Relaxed structures: ZrTe2

In ZrTe2, one Zr atom in 9 was replaced by Na or Pb. All runs used one cell of 27 atoms, in which the atoms and the lattice relaxed.

ZrTe2 (P-3m1), relaxed in r2SCAN+D3(BJ) (our DFT code):
{"group": "P-3m1", "cell": {"a": 3.986, "c": 6.72}, "sites": [["Te", "2d", "1/3", "2/3", 0.2632], ["Zr", "1a", 0, 0, 0]]}

ZrTe2 (P-3m1), relaxed in vdW-DF3-opt1 (Quantum ESPRESSO):
{"group": "P-3m1", "cell": {"a": 3.916, "c": 6.611}, "sites": [["Te", "2d", "1/3", "2/3", 0.2731], ["Zr", "1a", 0, 0, 0]]}

ZrTe2 (P-3m1), relaxed in HSE06+D3(BJ) (our DFT code):
{"group": "P-3m1", "cell": {"a": 3.87, "c": 6.415}, "sites": [["Te", "2d", "1/3", "2/3", 0.279], ["Zr", "1a", 0, 0, 0]]}

ZrTe2 (P-3m1), relaxed in LDA (CP2K):
{"group": "P-3m1", "cell": {"a": 3.879, "c": 6.568}, "sites": [["Te", "2d", "1/3", "2/3", 0.2719], ["Zr", "1a", 0, 0, 0]]}

Na substituting for Zr in ZrTe2 (P-3m1), 1 in 9, relaxed in r2SCAN+D3(BJ) (our DFT code):
{"group": "R-3m", "cell": {"a": 12.043, "c": 19.775}, "sites": [["Na", "3a", 0, 0, 0], ["Te", "18h", 0.0961, 0.548, 0.5759], ["Te", "18h", 0.11, 0.22, 0.2453], ["Te", "18h", 0.1107, 0.5553, 0.2442], ["Zr", "6c", 0, 0, 0.3342], ["Zr", "18f", 0, 0.3322, 0]]}

Na substituting for Zr in ZrTe2 (P-3m1), 1 in 9, relaxed in rVV10 (our DFT code):
{"group": "R-3m", "cell": {"a": 12.163, "c": 19.934}, "sites": [["Na", "3a", 0, 0, 0], ["Te", "18h", 0.0968, 0.5484, 0.5752], ["Te", "18h", 0.1101, 0.2202, 0.2444], ["Te", "18h", 0.1108, 0.5554, 0.2434], ["Zr", "6c", 0, 0, 0.334], ["Zr", "18f", 0, 0.3322, 0]]}

Na substituting for Zr in ZrTe2 (P-3m1), 1 in 9, relaxed in vdW-DF3-opt1 (Quantum ESPRESSO):
{"group": "R-3m", "cell": {"a": 11.871, "c": 19.586}, "sites": [["Na", "3a", 0, 0, 0], ["Te", "18h", 0.0963, 0.5482, 0.5734], ["Te", "18h", 0.1099, 0.2197, 0.2426], ["Te", "18h", 0.1105, 0.5552, 0.2418], ["Zr", "6c", 0, 0, 0.3344], ["Zr", "18f", 0, 0.3332, 0]]}

Na substituting for Zr in ZrTe2 (P-3m1), 1 in 9, relaxed in HSE06+D3(BJ) (our DFT code):
{"group": "R-3m", "cell": {"a": 11.693, "c": 19.035}, "sites": [["Na", "3a", 0, 0, 0], ["Te", "18h", 0.098, 0.549, 0.5707], ["Te", "18h", 0.11, 0.22, 0.2408], ["Te", "18h", 0.1101, 0.555, 0.2396], ["Zr", "6c", 0, 0, 0.3346], ["Zr", "18f", 0, 0.3327, 0]]}

Na substituting for Zr in ZrTe2 (P-3m1), 1 in 9, relaxed in LDA (CP2K):
{"group": "R-3m", "cell": {"a": 11.756, "c": 19.443}, "sites": [["Na", "3a", 0, 0, 0], ["Te", "18h", 0.0967, 0.5483, 0.5737], ["Te", "18h", 0.11, 0.2199, 0.2428], ["Te", "18h", 0.1105, 0.5552, 0.2422], ["Zr", "6c", 0, 0, 0.3343], ["Zr", "18f", 0, 0.3331, 0]]}

Pb substituting for Zr in ZrTe2 (P-3m1), 1 in 9, relaxed in r2SCAN+D3(BJ) (our DFT code):
{"group": "R-3m", "cell": {"a": 12.117, "c": 19.919}, "sites": [["Pb", "3a", 0, 0, 0], ["Te", "18h", 0.0924, 0.5462, 0.5768], ["Te", "18h", 0.1097, 0.2195, 0.2455], ["Te", "18h", 0.111, 0.5555, 0.2451], ["Zr", "6c", 0, 0, 0.3342], ["Zr", "18f", 0, 0.3355, 0]]}

Pb substituting for Zr in ZrTe2 (P-3m1), 1 in 9, relaxed in rVV10 (our DFT code):
{"group": "R-3m", "cell": {"a": 12.254, "c": 20.003}, "sites": [["Pb", "3a", 0, 0, 0], ["Te", "18h", 0.0908, 0.5454, 0.5755], ["Te", "18h", 0.1096, 0.2192, 0.2445], ["Te", "18h", 0.1109, 0.5555, 0.2441], ["Zr", "6c", 0, 0, 0.3341], ["Zr", "18f", 0, 0.3355, 0]]}

Pb substituting for Zr in ZrTe2 (P-3m1), 1 in 9, relaxed in vdW-DF3-opt1 (Quantum ESPRESSO):
{"group": "R-3m", "cell": {"a": 11.961, "c": 19.634}, "sites": [["Pb", "3a", 0, 0, 0], ["Te", "18h", 0.0912, 0.5456, 0.5739], ["Te", "18h", 0.1094, 0.2189, 0.2425], ["Te", "18h", 0.1107, 0.5554, 0.2426], ["Zr", "6c", 0, 0, 0.3343], ["Zr", "18f", 0, 0.3367, 0]]}

Pb substituting for Zr in ZrTe2 (P-3m1), 1 in 9, relaxed in HSE06+D3(BJ) (our DFT code):
{"group": "R-3m", "cell": {"a": 11.796, "c": 19.068}, "sites": [["Pb", "3a", 0, 0, 0], ["Te", "18h", 0.0933, 0.5467, 0.5715], ["Te", "18h", 0.1097, 0.2195, 0.2405], ["Te", "18h", 0.1106, 0.5553, 0.2405], ["Zr", "6c", 0, 0, 0.3342], ["Zr", "18f", 0, 0.3365, 0]]}

Pb substituting for Zr in ZrTe2 (P-3m1), 1 in 9, relaxed in LDA (CP2K):
{"group": "R-3m", "cell": {"a": 11.836, "c": 19.496}, "sites": [["Pb", "3a", 0, 0, 0], ["Te", "18h", 0.0929, 0.5465, 0.5749], ["Te", "18h", 0.1096, 0.2191, 0.2426], ["Te", "18h", 0.111, 0.5555, 0.2429], ["Zr", "6c", 0, 0, 0.3341], ["Zr", "18f", 0, 0.337, 0]]}
